AgAu4PdSn2 (Pm)

This crystal was modelled from AgAu4InSn2 (Pmm2; itself made from Au3In by substitution) by replacing In by Pd, then rearranging the Ag and Pd atoms into a pattern of space group Pm.

How was it computed?
The geometry is from r2SCAN (VASP, 450 eV cutoff) under symmetry constraints. Values from PBEsol (VASP) follow a separate relaxation.

Computing times, on virtual CPUs of a shared Intel Xeon server
Method | k-points | One run
r2SCAN (VASP) | 5×5×3 | not given
r2SCAN (GPAW) | 5×5×3 | 18 min on 8 CPUs
PBEsol (VASP) | 5×5×3 | not given
OFR2 (VASP) | 5×5×3 | not given
One run is the wall time to compute the 24-atom cell from scratch, at fixed geometry with those k-points, plus any analysis of its bands, orbitals and charges, which differs between methods.

A machine-learned potential finds that this structure, once disturbed, distorts and gains at least 9 meV per atom. The density of states is a broadened average over interpolated bands, and can be 20% or more from the value at the Fermi level itself. The k-mesh alone can make changes of about 3% in the density of states, so its trend here is hardly resolved.

Where are the atoms?
The crystal is monoclinic, Pm (No. 6), with a = 6.893 Å, b = 6.765 Å, c = 10.222 Å, β = 108.9°. Its sites are Ag 1a (0.192, 0, 0.7352), 1a (0.571, 0, 0.4164), 1b (0.431, 1/2, 0.0777); Pd 1a (0.872, 0, 0.0810), 1b (0.786, 1/2, 0.7716), 1b (0.153, 1/2, 0.4305); Sn 2c (0.068, 0.240, 0.9362), 2c (0.447, 0.271, 0.6056), 2c (0.812, 0.255, 0.2742); Au 1b (0.224, 1/2, 0.7745), 1b (0.536, 1/2, 0.3734), 1b (0.838, 1/2, 0.0608), 1a (0.475, 0, 0.1169), 1a (0.780, 0, 0.7265), 1a (0.153, 0, 0.4490), 2c (0.549, 0.216, 0.8907), 2c (0.898, 0.288, 0.5599), 2c (0.221, 0.236, 0.2267).

What does the calculation predict?
Property | Method and value
Formation energy (eV/atom) | r2SCAN gives −0.070, PBEsol gives −0.122
Volume per atom (Å³) | r2SCAN gives 18.79, PBEsol gives 18.09
Density of states within 0.4 eV of E_F (states/eV per atom) | r2SCAN gives 0.32, PBEsol gives 0.33

It has no band gap in r2SCAN. The machine-learned potential SevenNet-l3i5 has no result, as it relaxes the crystal to another structure.